Relaxed structures: In4AlPAs4

One point defect at a time was put into In4AlPAs4: In vacancy (site 1 of 4); Al-on-In antisite (site 2 of 4). The perfect cell has 30 atoms. Its lattice was held, and the atoms relaxed.

In4AlPAs4 (Cm), relaxed in LDA (CP2K):
{"group": "Cm", "cell": {"a": 13.877, "b": 4.179, "c": 10.254, "beta": 119.57}, "sites": [["Al", "2a", 0.2048, 0, 0.0572], ["As", "2a", 0.0132, 0, 0.0062], ["As", "2a", 0.0964, 0.5, 0.4013], ["As", "2a", 0.206, 0, 0.8202], ["As", "2a", 0.3967, 0, 0.5927], ["In", "2a", 0.1037, 0.5, 0.66], ["In", "2a", 0.295, 0.5, 0.4335], ["In", "2a", 0.4049, 0, 0.8523], ["In", "2a", 0.491, 0.5, 0.2456], ["P", "2a", 0.2884, 0.5, 0.1809]]}

A neutral In vacancy (site 1 of 4) in In4AlPAs4 (Cm), 30-atom cell, relaxed in r2SCAN (VASP):
29
Lattice="-7.0094 -6.3258 0.0041 -7.0094 6.3258 0.0041 5.103 0 -9.0163" pbc="T T T"
As -1.736 -2.109 -8.995
Al 0.726 -2.109 -8.569
Al -6.385 -0.013 -8.499
Al 0.624 2.122 -8.503
P -5.794 -2.109 -7.365
P 1.203 -0.01 -7.381
P -5.806 2.119 -7.376
In 3.755 -0.02 -6.89
In -3.255 2.129 -6.885
In -3.26 -2.109 -6.802
As -2.569 -4.238 -5.408
As -2.569 0.021 -5.408
As -2.678 4.217 -5.368
In -7.037 -2.109 -5.093
In 0.071 -0.113 -5.048
In -6.938 2.222 -5.044
As -6.372 -4.229 -3.677
As -6.372 0.011 -3.677
As -6.594 4.217 -3.351
In -3.787 -4.151 -3.036
In -3.787 -0.066 -3.036
In -3.963 4.217 -3.035
As -2.956 -2.109 -1.599
As -10.224 0.007 -1.617
As -3.214 2.102 -1.621
In -7.581 -4.3 -1.327
In -7.581 0.083 -1.327
As -6.892 2.315 -0.057
As -6.892 6.119 -0.057

A neutral In vacancy (site 1 of 4) in In4AlPAs4 (Cm), 30-atom cell, relaxed in PBEsol (VASP):
29
Lattice="-6.9899 -6.3147 0.0059 -6.9899 6.3147 0.0059 5.0911 0 -8.9868" pbc="T T T"
As -1.723 -2.105 -8.969
Al 0.751 -2.105 -8.547
Al -6.399 -0.017 -8.467
Al 0.591 2.122 -8.473
P -5.778 -2.105 -7.331
P 1.193 -0.007 -7.347
P -5.797 2.111 -7.341
In 3.752 -0.017 -6.902
In -3.238 2.122 -6.896
In -3.242 -2.105 -6.773
As -2.551 -4.242 -5.392
As -2.551 0.033 -5.392
As -2.687 4.21 -5.361
In -7.03 -2.105 -5.073
In 0.085 -0.13 -5.009
In -6.905 2.235 -5.003
As -6.345 -4.22 -3.652
As -6.345 0.01 -3.652
As -6.624 4.21 -3.247
In -3.76 -4.13 -3.017
In -3.76 -0.08 -3.017
In -3.969 4.21 -3.029
As -2.839 -2.105 -1.583
As -10.195 0.007 -1.608
As -3.205 2.098 -1.614
In -7.551 -4.309 -1.299
In -7.551 0.099 -1.299
As -6.915 2.415 -0.131
As -6.915 6.005 -0.131

A neutral In vacancy (site 1 of 4) in In4AlPAs4 (Cm), 30-atom cell, relaxed in LDA (CP2K):
29
Lattice="-6.9387 -6.2691 0.0054 -6.9387 6.2691 0.0054 5.0532 0 -8.9223" pbc="T T T"
As -1.707 -2.09 -8.905
Al 0.748 -2.09 -8.489
Al -6.36 -0.016 -8.411
Al 0.578 2.106 -8.416
P -5.74 -2.09 -7.282
P 1.182 -0.007 -7.295
P -5.756 2.096 -7.29
In 3.727 -0.017 -6.858
In -3.211 2.106 -6.852
In -3.217 -2.09 -6.725
As -2.531 -4.214 -5.354
As -2.531 0.035 -5.354
As -2.668 4.179 -5.325
In -6.979 -2.09 -5.034
In 0.087 -0.132 -4.965
In -6.852 2.222 -4.96
As -6.295 -4.189 -3.623
As -6.295 0.01 -3.623
As -6.585 4.179 -3.204
In -3.727 -4.102 -2.996
In -3.727 -0.078 -2.996
In -3.944 4.179 -3.012
As -2.811 -2.09 -1.571
As -10.123 0.004 -1.595
As -3.184 2.085 -1.6
In -7.496 -4.279 -1.288
In -7.496 0.099 -1.288
As -6.869 2.41 -0.143
As -6.869 5.949 -0.143

A neutral Al-on-In antisite (site 2 of 4) in In4AlPAs4 (Cm), 30-atom cell, relaxed in r2SCAN (VASP):
30
Lattice="-7.0094 -6.3258 0.0041 -7.0094 6.3258 0.0041 5.103 0 -9.0163" pbc="T T T"
As -8.757 0 -8.95
As -1.776 -2.114 -8.947
As -1.776 2.114 -8.947
Al 0.661 -2.093 -8.535
Al -6.32 0 -8.511
Al 0.661 2.093 -8.535
P -5.782 -2.121 -7.4
P 1.183 0 -7.372
P -5.782 2.121 -7.4
In -3.278 -2.097 -6.758
In 3.71 0 -6.801
In -3.278 2.097 -6.758
As -2.58 -4.23 -5.385
As -2.58 4.23 -5.385
As -2.669 0 -5.265
In -6.959 -2.093 -5.098
In -0.021 0 -5.081
In -6.959 2.093 -5.098
As -6.38 -4.213 -3.658
As -6.38 4.213 -3.658
As -6.232 0 -3.65
In -3.818 -4.193 -3.06
Al -3.827 0 -3.069
In -3.818 4.193 -3.06
As -3.252 -1.993 -1.695
As -3.252 1.993 -1.695
As -10.189 0 -1.631
In -7.625 -4.23 -1.33
In -7.552 0 -1.348
In -7.625 4.23 -1.33

A neutral Al-on-In antisite (site 2 of 4) in In4AlPAs4 (Cm), 30-atom cell, relaxed in PBEsol (VASP):
30
Lattice="-6.9899 -6.3147 0.0059 -6.9899 6.3147 0.0059 5.0911 0 -8.9868" pbc="T T T"
As -1.774 -2.11 -8.917
As -8.736 0 -8.916
As -1.774 2.11 -8.917
Al 0.663 -2.091 -8.498
Al -6.298 0 -8.472
Al 0.663 2.091 -8.498
P -5.763 -2.117 -7.369
P -5.763 2.117 -7.369
P 1.182 0 -7.343
In 3.697 0 -6.779
In -3.27 -2.093 -6.734
In -3.27 2.093 -6.734
As -2.572 -4.223 -5.367
As -2.572 4.223 -5.367
As -2.656 0 -5.255
In -6.939 -2.09 -5.082
In -0.018 0 -5.066
In -6.939 2.09 -5.082
As -6.362 -4.206 -3.646
As -6.219 0 -3.641
As -6.362 4.206 -3.646
Al -3.814 0 -3.059
In -3.807 -4.187 -3.048
In -3.807 4.187 -3.048
As -3.238 -1.994 -1.688
As -3.238 1.994 -1.688
As -10.157 0 -1.626
In -7.602 -4.222 -1.325
In -7.528 0 -1.344
In -7.602 4.222 -1.325

A neutral Al-on-In antisite (site 2 of 4) in In4AlPAs4 (Cm), 30-atom cell, relaxed in LDA (CP2K):
30
Lattice="-6.9387 -6.2691 0.0054 -6.9387 6.2691 0.0054 5.0532 0 -8.9223" pbc="T T T"
As -1.759 -2.095 -8.854
As -8.671 0 -8.854
As -1.759 2.095 -8.854
Al 0.657 -2.077 -8.441
Al -6.254 0 -8.414
Al 0.657 2.077 -8.441
P -5.721 -2.101 -7.319
P 1.172 0 -7.294
P -5.721 2.101 -7.319
In -3.244 -2.078 -6.686
In 3.672 0 -6.73
In -3.244 2.078 -6.686
As -2.552 -4.192 -5.329
As -2.552 4.192 -5.329
As -2.638 0 -5.214
In -6.886 -2.075 -5.043
In -0.018 0 -5.029
In -6.886 2.075 -5.043
As -6.315 -4.176 -3.619
As -6.17 0 -3.613
As -6.315 4.176 -3.619
In -3.778 -4.156 -3.027
Al -3.785 0 -3.038
In -3.778 4.156 -3.027
As -3.219 -1.977 -1.677
As -3.219 1.977 -1.677
As -10.087 0 -1.613
In -7.55 -4.191 -1.315
In -7.478 0 -1.334
In -7.55 4.191 -1.315
